Computed properties of Ir2Cu7Al3 (I-4m2)

Ir2Cu7Al3 was modelled from Ni2Cu7Al3 (I-4m2; itself made from Cu3Al by substitution) by replacing Ni by Ir.

r2SCAN: meta-GGA DFT (VASP), gave the structure
SevenNet-0: machine-learned potential, relaxed for itself

Computing times, on virtual CPUs of a shared Intel Xeon server
Method | k-points | One run
r2SCAN (VASP) | 9×9×9 | 3.5 min on 16 CPUs
SevenNet-0 | n/a | under 1 s on 1 CPU
One run is the wall time to compute the 12-atom cell from scratch, at fixed geometry with those k-points, plus any analysis of its bands, orbitals and charges, which differs between methods.

The density of states is a broadened average over interpolated bands, and can be 20% or more from the value at the Fermi level itself.

data_Ir2Cu7Al3
_symmetry_space_group_name_H-M 'I-4m2'
_symmetry_Int_Tables_number 119
_cell_length_a 3.687
_cell_length_b 3.687
_cell_length_c 22.125
_cell_angle_alpha 90
_cell_angle_beta 90
_cell_angle_gamma 90
loop_
_atom_site_label
_atom_site_fract_x
_atom_site_fract_y
_atom_site_fract_z
Al1 0 0 0.3319
Al2 0 0 0
Ir1 0 0 0.5
Ir2 0.5 0 0.25
Cu1 0 0.5 0.0858
Cu2 0.5 0 0.087
Cu3 0 0 0.1664
Cu4 0 0.5 0.25

Property | r2SCAN | SevenNet-0
Formation energy (eV/atom) | −0.292 | −0.281
Volume per atom (Å³) | 12.53 | 12.82
Bulk modulus (GPa) | n/a | 151
Density of states within 0.4 eV of E_F (states/eV per atom) | 0.31 | n/a

It has no band gap in r2SCAN, and the states at the Fermi level are mainly Ir d and Cu d.

At 0 K, SevenNet-0 finds no imaginary vibration in a supercell of 48 atoms.